Relaxed structures: CH4N2Se

Hydrostatic pressure was applied to CH4N2Se. The atoms and the lattice relaxed at each pressure.

CH4N2Se (P21212), relaxed in HSE06+D3 (VASP) (doubtful: two programs disagree under rVV10):
{"group": "P2_12_12", "cell": {"a": 4.265, "b": 7.871, "c": 5.707}, "sites": [["C", "2b", 0, 0.5, 0.8023], ["H", "4c", 0.1519, 0.627, 0.5098], ["H", "4c", 0.2275, 0.7257, 0.7768], ["N", "4c", 0.1293, 0.6279, 0.6867], ["Se", "2b", 0, 0.5, 0.1271]]}

CH4N2Se (P21212), relaxed in r2SCAN+D3(BJ) (our DFT code) (doubtful: two programs disagree under rVV10):
{"group": "P2_12_12", "cell": {"a": 4.171, "b": 7.873, "c": 5.694}, "sites": [["C", "2b", 0, 0.5, 0.7946], ["H", "4c", 0.1527, 0.6283, 0.501], ["H", "4c", 0.2244, 0.728, 0.7696], ["N", "4c", 0.1248, 0.6304, 0.6781], ["Se", "2b", 0, 0.5, 0.1202]]}

CH4N2Se (P21212), at 1 GPa, relaxed in HSE06+D3 (VASP) (doubtful: two programs disagree under rVV10):
{"group": "P2_12_12", "cell": {"a": 3.956, "b": 7.859, "c": 5.638}, "sites": [["C", "2b", 0, 0.5, 0.794], ["H", "4c", 0.1705, 0.6259, 0.4988], ["H", "4c", 0.2449, 0.7257, 0.7699], ["N", "4c", 0.1391, 0.6283, 0.6773], ["Se", "2b", 0, 0.5, 0.1217]]}

CH4N2Se (P21212), at 1 GPa, relaxed in rVV10 (our DFT code) (doubtful: two programs disagree under rVV10):
{"group": "P2_12_12", "cell": {"a": 3.929, "b": 7.856, "c": 5.663}, "sites": [["C", "2b", 0, 0.5, 0.7868], ["H", "4c", 0.1725, 0.6294, 0.4905], ["H", "4c", 0.2396, 0.7306, 0.764], ["N", "4c", 0.1331, 0.6322, 0.6696], ["Se", "2b", 0, 0.5, 0.1182]]}

CH4N2Se (P21212), at 1 GPa, relaxed in r2SCAN+D3(BJ) (our DFT code) (doubtful: two programs disagree under rVV10):
{"group": "P2_12_12", "cell": {"a": 3.917, "b": 7.815, "c": 5.632}, "sites": [["C", "2b", 0, 0.5, 0.7866], ["H", "4c", 0.1664, 0.6292, 0.4907], ["H", "4c", 0.2356, 0.7302, 0.7633], ["N", "4c", 0.1305, 0.6321, 0.6693], ["Se", "2b", 0, 0.5, 0.1149]]}

CH4N2Se (P21212), at 2 GPa, relaxed in HSE06+D3 (VASP):
{"group": "P2_12_12", "cell": {"a": 3.815, "b": 7.802, "c": 5.589}, "sites": [["C", "2b", 0, 0.5, 0.7898], ["H", "4c", 0.1758, 0.6278, 0.4927], ["H", "4c", 0.247, 0.729, 0.7667], ["N", "4c", 0.1396, 0.6305, 0.6724], ["Se", "2b", 0, 0.5, 0.1196]]}

CH4N2Se (P21212), at 2 GPa, relaxed in rVV10 (our DFT code):
{"group": "P2_12_12", "cell": {"a": 3.829, "b": 7.768, "c": 5.618}, "sites": [["C", "2b", 0, 0.5, 0.7822], ["H", "4c", 0.1825, 0.6301, 0.4845], ["H", "4c", 0.2482, 0.7322, 0.761], ["N", "4c", 0.1379, 0.6334, 0.6646], ["Se", "2b", 0, 0.5, 0.1155]]}

CH4N2Se (P21212), at 2 GPa, relaxed in r2SCAN+D3(BJ) (our DFT code):
{"group": "P2_12_12", "cell": {"a": 3.803, "b": 7.733, "c": 5.586}, "sites": [["C", "2b", 0, 0.5, 0.7826], ["H", "4c", 0.1752, 0.6303, 0.4851], ["H", "4c", 0.2427, 0.7323, 0.7606], ["N", "4c", 0.1344, 0.6336, 0.6648], ["Se", "2b", 0, 0.5, 0.1128]]}

CH4N2Se (P21212), at 3 GPa, relaxed in HSE06+D3 (VASP):
{"group": "P2_12_12", "cell": {"a": 3.749, "b": 7.71, "c": 5.547}, "sites": [["C", "2b", 0, 0.5, 0.7859], ["H", "4c", 0.1825, 0.6289, 0.4873], ["H", "4c", 0.2474, 0.231, 0.2359], ["N", "4c", 0.1431, 0.6318, 0.6682], ["Se", "2b", 0, 0.5, 0.1177]]}

CH4N2Se (P21212), at 3 GPa, relaxed in rVV10 (our DFT code):
{"group": "P2_12_12", "cell": {"a": 3.73, "b": 7.723, "c": 5.585}, "sites": [["C", "2b", 0, 0.5, 0.7792], ["H", "4c", 0.1909, 0.6304, 0.4805], ["H", "4c", 0.2439, 0.2328, 0.2409], ["N", "4c", 0.1418, 0.6342, 0.6613], ["Se", "2b", 0, 0.5, 0.1138]]}

CH4N2Se (P21212), at 3 GPa, relaxed in r2SCAN+D3(BJ) (our DFT code):
{"group": "P2_12_12", "cell": {"a": 3.715, "b": 7.668, "c": 5.55}, "sites": [["C", "2b", 0, 0.5, 0.7795], ["H", "4c", 0.1844, 0.6305, 0.4808], ["H", "4c", 0.248, 0.233, 0.2414], ["N", "4c", 0.1398, 0.6342, 0.6613], ["Se", "2b", 0, 0.5, 0.1113]]}
